Relaxed structures: Mn5Ir

In Mn5Ir, one Mn atom in 30 (next to 2 Ir and 10 Mn) was replaced by Ni or Zn. All runs used one cell of 36 atoms, in which the atoms and the lattice relaxed.

Mn5Ir (P-62m), relaxed in r2SCAN:
{"group": "P-62m", "cell": {"a": 4.378, "c": 4.002}, "sites": [["Ir", "1a", 0, 0, 0], ["Mn", "2c", "1/3", "2/3", 0], ["Mn", "3g", 0, 0.656, 0.5]]}

Mn5Ir (P-62m), relaxed in HSE06:
{"group": "P-62m", "cell": {"a": 4.359, "c": 3.935}, "sites": [["Ir", "1a", 0, 0, 0], ["Mn", "2c", "1/3", "2/3", 0], ["Mn", "3g", 0, 0.3472, 0.5]]}

Ni substituting for Mn (next to 2 Ir and 10 Mn) in Mn5Ir (P-62m), 1 in 30, relaxed in r2SCAN:
{"group": "Amm2", "cell": {"a": 7.994, "b": 7.596, "c": 13.125}, "sites": [["Ir", "4c", 0.2489, 0, 0.6668], ["Ir", "4c", 0.2504, 0, 0.9993], ["Ir", "4c", 0.2506, 0, 0.3335], ["Mn", "2a", 0, 0, 0.2193], ["Mn", "2a", 0, 0, 0.5516], ["Mn", "2b", 0.5, 0, 0.2184], ["Mn", "2b", 0.5, 0, 0.5519], ["Mn", "2b", 0.5, 0, 0.8833], ["Mn", "4d", 0, 0.1711, 0.058], ["Mn", "4d", 0, 0.1717, 0.3899], ["Mn", "4d", 0, 0.176, 0.7249], ["Mn", "4e", 0.5, 0.1704, 0.0569], ["Mn", "4e", 0.5, 0.1727, 0.7243], ["Mn", "4e", 0.5, 0.1731, 0.3898], ["Mn", "8f", 0.2497, 0.1662, 0.5007], ["Mn", "8f", 0.25, 0.1667, 0.1667], ["Mn", "8f", 0.2508, 0.1679, 0.8333], ["Ni", "2a", 0, 0, 0.8861]]}

Ni substituting for Mn (next to 2 Ir and 10 Mn) in Mn5Ir (P-62m), 1 in 30, relaxed in PBEsol:
{"group": "Amm2", "cell": {"a": 7.977, "b": 7.567, "c": 13.085}, "sites": [["Ir", "4c", 0.2491, 0, 0.6667], ["Ir", "4c", 0.2505, 0, 0.3334], ["Ir", "4c", 0.2505, 0, 0.9995], ["Mn", "2a", 0, 0, 0.2193], ["Mn", "2a", 0, 0, 0.5518], ["Mn", "2b", 0.5, 0, 0.2187], ["Mn", "2b", 0.5, 0, 0.5522], ["Mn", "2b", 0.5, 0, 0.884], ["Mn", "4d", 0, 0.1712, 0.0581], ["Mn", "4d", 0, 0.1713, 0.3898], ["Mn", "4d", 0, 0.1752, 0.7246], ["Mn", "4e", 0.5, 0.1704, 0.0569], ["Mn", "4e", 0.5, 0.1725, 0.7242], ["Mn", "4e", 0.5, 0.1727, 0.3899], ["Mn", "8f", 0.2494, 0.1662, 0.5005], ["Mn", "8f", 0.2499, 0.1666, 0.1667], ["Mn", "8f", 0.2508, 0.1678, 0.8333], ["Ni", "2a", 0, 0, 0.8859]]}

Ni substituting for Mn (next to 2 Ir and 10 Mn) in Mn5Ir (P-62m), 1 in 30, relaxed in HSE06:
{"group": "Amm2", "cell": {"a": 7.868, "b": 7.59, "c": 13.037}, "sites": [["Ir", "4c", 0.2497, 0, 0.0011], ["Ir", "4c", 0.2515, 0, 0.6663], ["Ir", "4c", 0.2533, 0, 0.3319], ["Mn", "2a", 0, 0, 0.1246], ["Mn", "2a", 0, 0, 0.4482], ["Mn", "2a", 0, 0, 0.783], ["Mn", "2b", 0.5, 0, 0.4488], ["Mn", "2b", 0.5, 0, 0.7821], ["Mn", "4d", 0, 0.1703, 0.6108], ["Mn", "4d", 0, 0.1711, 0.9439], ["Mn", "4d", 0, 0.1782, 0.2747], ["Mn", "4e", 0.5, 0.1719, 0.9441], ["Mn", "4e", 0.5, 0.1755, 0.609], ["Mn", "4e", 0.5, 0.1813, 0.2727], ["Mn", "8f", 0.245, 0.166, 0.4984], ["Mn", "8f", 0.2456, 0.17, 0.1657], ["Mn", "8f", 0.2537, 0.1675, 0.8333], ["Ni", "2b", 0.5, 0, 0.1144]]}

Zn substituting for Mn (next to 2 Ir and 10 Mn) in Mn5Ir (P-62m), 1 in 30, relaxed in r2SCAN:
{"group": "Amm2", "cell": {"a": 8.026, "b": 7.618, "c": 13.127}, "sites": [["Ir", "4c", 0.2468, 0, 0.9999], ["Ir", "4c", 0.2495, 0, 0.667], ["Ir", "4c", 0.2523, 0, 0.3326], ["Mn", "2a", 0, 0, 0.1177], ["Mn", "2a", 0, 0, 0.4478], ["Mn", "2a", 0, 0, 0.7822], ["Mn", "2b", 0.5, 0, 0.4481], ["Mn", "2b", 0.5, 0, 0.7807], ["Mn", "4d", 0, 0.1707, 0.9434], ["Mn", "4d", 0, 0.1717, 0.6103], ["Mn", "4d", 0, 0.1733, 0.2762], ["Mn", "4e", 0.5, 0.166, 0.6104], ["Mn", "4e", 0.5, 0.174, 0.939], ["Mn", "4e", 0.5, 0.1793, 0.2771], ["Mn", "8f", 0.2404, 0.1703, 0.1668], ["Mn", "8f", 0.2487, 0.1665, 0.8333], ["Mn", "8f", 0.2524, 0.1662, 0.4991], ["Zn", "2b", 0.5, 0, 0.115]]}

Zn substituting for Mn (next to 2 Ir and 10 Mn) in Mn5Ir (P-62m), 1 in 30, relaxed in PBEsol:
{"group": "Amm2", "cell": {"a": 8.006, "b": 7.585, "c": 13.09}, "sites": [["Ir", "4c", 0.2465, 0, 0.9997], ["Ir", "4c", 0.2495, 0, 0.667], ["Ir", "4c", 0.2516, 0, 0.3329], ["Mn", "2a", 0, 0, 0.1167], ["Mn", "2a", 0, 0, 0.4476], ["Mn", "2a", 0, 0, 0.7818], ["Mn", "2b", 0.5, 0, 0.4479], ["Mn", "2b", 0.5, 0, 0.7806], ["Mn", "4d", 0, 0.1706, 0.9432], ["Mn", "4d", 0, 0.1715, 0.6103], ["Mn", "4d", 0, 0.173, 0.276], ["Mn", "4e", 0.5, 0.1659, 0.6103], ["Mn", "4e", 0.5, 0.1738, 0.9393], ["Mn", "4e", 0.5, 0.1779, 0.2774], ["Mn", "8f", 0.2416, 0.1699, 0.167], ["Mn", "8f", 0.2489, 0.1665, 0.8333], ["Mn", "8f", 0.2515, 0.1662, 0.4994], ["Zn", "2b", 0.5, 0, 0.1148]]}

Zn substituting for Mn (next to 2 Ir and 10 Mn) in Mn5Ir (P-62m), 1 in 30, relaxed in HSE06:
{"group": "Amm2", "cell": {"a": 7.932, "b": 7.62, "c": 13.003}, "sites": [["Ir", "4c", 0.2461, 0, 0.9996], ["Ir", "4c", 0.2493, 0, 0.6673], ["Ir", "4c", 0.2545, 0, 0.3312], ["Mn", "2a", 0, 0, 0.1214], ["Mn", "2a", 0, 0, 0.4476], ["Mn", "2a", 0, 0, 0.7851], ["Mn", "2b", 0.5, 0, 0.4496], ["Mn", "2b", 0.5, 0, 0.7823], ["Mn", "4d", 0, 0.1712, 0.9443], ["Mn", "4d", 0, 0.1722, 0.6081], ["Mn", "4d", 0, 0.1775, 0.277], ["Mn", "4e", 0.5, 0.1648, 0.6129], ["Mn", "4e", 0.5, 0.1758, 0.938], ["Mn", "4e", 0.5, 0.1865, 0.2766], ["Mn", "8f", 0.2298, 0.1726, 0.1656], ["Mn", "8f", 0.2499, 0.1663, 0.8329], ["Mn", "8f", 0.2586, 0.1675, 0.4983], ["Zn", "2b", 0.5, 0, 0.1168]]}
